Relaxed structures: CuSiO3

Hydrostatic pressure was applied to CuSiO3. The atoms and the lattice relaxed at each pressure.

CuSiO3 (Pmn21), unstable to distortion according to a learned potential, relaxed in PBE+D3(BJ) (VASP) (doubtful):
{"group": "Pmn2_1", "cell": {"a": 2.847, "b": 4.477, "c": 9.566}, "sites": [["Cu", "2a", 0, 0.4747, 0.1218], ["O", "2a", 0, 0.7236, 0.7059], ["O", "2a", 0, 0.7691, 0.993], ["O", "2a", 0, 0.8634, 0.3321], ["Si", "2a", 0, 0.9414, 0.8472]]}

CuSiO3 (Pmn21), unstable to distortion according to a learned potential, relaxed in LDA (our DFT code):
{"group": "Pmn2_1", "cell": {"a": 2.808, "b": 4.373, "c": 9.392}, "sites": [["Cu", "2a", 0, 0.4819, 0.1246], ["O", "2a", 0, 0.7163, 0.706], ["O", "2a", 0, 0.7739, 0.9945], ["O", "2a", 0, 0.8592, 0.3285], ["Si", "2a", 0, 0.944, 0.8463]]}

CuSiO3 (Pmn21), unstable to distortion according to a learned potential, relaxed in r2SCAN+D4 (our DFT code):
{"group": "Pmn2_1", "cell": {"a": 2.83, "b": 4.403, "c": 9.496}, "sites": [["Cu", "2a", 0, 0.4767, 0.1228], ["O", "2a", 0, 0.7188, 0.707], ["O", "2a", 0, 0.7713, 0.9928], ["O", "2a", 0, 0.8624, 0.3306], ["Si", "2a", 0, 0.9428, 0.8468]]}

CuSiO3 (Pmn21), at 0.5 GPa, relaxed in PBE+D3(BJ) (VASP):
{"group": "Pmn2_1", "cell": {"a": 2.845, "b": 4.426, "c": 9.535}, "sites": [["Cu", "2a", 0, 0.4717, 0.1212], ["O", "2a", 0, 0.7299, 0.7051], ["O", "2a", 0, 0.7718, 0.9932], ["O", "2a", 0, 0.8546, 0.333], ["Si", "2a", 0, 0.9476, 0.8475]]}

CuSiO3 (Pmn21), at 0.5 GPa, relaxed in LDA (our DFT code):
{"group": "Pmn2_1", "cell": {"a": 2.806, "b": 4.312, "c": 9.37}, "sites": [["Cu", "2a", 0, 0.476, 0.1235], ["O", "2a", 0, 0.7254, 0.7048], ["O", "2a", 0, 0.7745, 0.9944], ["O", "2a", 0, 0.8487, 0.3303], ["Si", "2a", 0, 0.9512, 0.847]]}

CuSiO3 (Pmn21), at 0.5 GPa, relaxed in r2SCAN+D4 (our DFT code):
{"group": "Pmn2_1", "cell": {"a": 2.827, "b": 4.358, "c": 9.47}, "sites": [["Cu", "2a", 0, 0.4728, 0.1221], ["O", "2a", 0, 0.7252, 0.7061], ["O", "2a", 0, 0.7726, 0.9929], ["O", "2a", 0, 0.8543, 0.3317], ["Si", "2a", 0, 0.9483, 0.8472]]}

CuSiO3 (Pmn21), at 1 GPa, relaxed in PBE+D3(BJ) (VASP) (doubtful):
{"group": "Pmn2_1", "cell": {"a": 2.843, "b": 4.38, "c": 9.516}, "sites": [["Cu", "2a", 0, 0.4691, 0.1206], ["O", "2a", 0, 0.7345, 0.7045], ["O", "2a", 0, 0.774, 0.9933], ["O", "2a", 0, 0.8473, 0.3339], ["Si", "2a", 0, 0.9522, 0.8477]]}

CuSiO3 (Pmn21), at 1 GPa, relaxed in LDA (our DFT code):
{"group": "Pmn2_1", "cell": {"a": 2.805, "b": 4.271, "c": 9.336}, "sites": [["Cu", "2a", 0, 0.472, 0.1228], ["O", "2a", 0, 0.7324, 0.7037], ["O", "2a", 0, 0.7761, 0.9946], ["O", "2a", 0, 0.8405, 0.3315], ["Si", "2a", 0, 0.9569, 0.8474]]}

CuSiO3 (Pmn21), at 1 GPa, relaxed in r2SCAN+D4 (our DFT code):
{"group": "Pmn2_1", "cell": {"a": 2.826, "b": 4.313, "c": 9.449}, "sites": [["Cu", "2a", 0, 0.4699, 0.1215], ["O", "2a", 0, 0.7304, 0.7055], ["O", "2a", 0, 0.7749, 0.9931], ["O", "2a", 0, 0.8468, 0.3325], ["Si", "2a", 0, 0.9535, 0.8474]]}

CuSiO3 (Pmn21), at 1.5 GPa, relaxed in PBE+D3(BJ) (VASP):
{"group": "Pmn2_1", "cell": {"a": 2.841, "b": 4.319, "c": 9.52}, "sites": [["Cu", "2a", 0, 0.4651, 0.12], ["O", "2a", 0, 0.7408, 0.7041], ["O", "2a", 0, 0.775, 0.9931], ["O", "2a", 0, 0.8385, 0.3347], ["Si", "2a", 0, 0.9583, 0.8481]]}

CuSiO3 (Pmn21), at 1.5 GPa, relaxed in LDA (our DFT code):
{"group": "Pmn2_1", "cell": {"a": 2.804, "b": 4.213, "c": 9.347}, "sites": [["Cu", "2a", 0, 0.4681, 0.1221], ["O", "2a", 0, 0.7381, 0.7033], ["O", "2a", 0, 0.7767, 0.9942], ["O", "2a", 0, 0.8325, 0.3326], ["Si", "2a", 0, 0.9622, 0.8478]]}

CuSiO3 (Pmn21), at 1.5 GPa, relaxed in r2SCAN+D4 (our DFT code):
{"group": "Pmn2_1", "cell": {"a": 2.824, "b": 4.267, "c": 9.448}, "sites": [["Cu", "2a", 0, 0.4668, 0.1209], ["O", "2a", 0, 0.7353, 0.7051], ["O", "2a", 0, 0.7758, 0.9929], ["O", "2a", 0, 0.8399, 0.3333], ["Si", "2a", 0, 0.9582, 0.8478]]}

CuSiO3 (Pmn21), at 2 GPa, relaxed in PBE+D3(BJ) (VASP):
{"group": "Pmn2_1", "cell": {"a": 2.84, "b": 4.271, "c": 9.517}, "sites": [["Cu", "2a", 0, 0.4628, 0.1196], ["O", "2a", 0, 0.745, 0.7038], ["O", "2a", 0, 0.7765, 0.9931], ["O", "2a", 0, 0.8319, 0.3352], ["Si", "2a", 0, 0.9627, 0.8484]]}

CuSiO3 (Pmn21), at 2 GPa, relaxed in LDA (our DFT code):
{"group": "Pmn2_1", "cell": {"a": 2.803, "b": 4.168, "c": 9.347}, "sites": [["Cu", "2a", 0, 0.4649, 0.1214], ["O", "2a", 0, 0.7431, 0.7029], ["O", "2a", 0, 0.7773, 0.994], ["O", "2a", 0, 0.8255, 0.3335], ["Si", "2a", 0, 0.9668, 0.8482]]}

CuSiO3 (Pmn21), at 2 GPa, relaxed in r2SCAN+D4 (our DFT code):
{"group": "Pmn2_1", "cell": {"a": 2.824, "b": 4.225, "c": 9.444}, "sites": [["Cu", "2a", 0, 0.4644, 0.1204], ["O", "2a", 0, 0.7395, 0.7047], ["O", "2a", 0, 0.7772, 0.9929], ["O", "2a", 0, 0.8337, 0.334], ["Si", "2a", 0, 0.9623, 0.848]]}
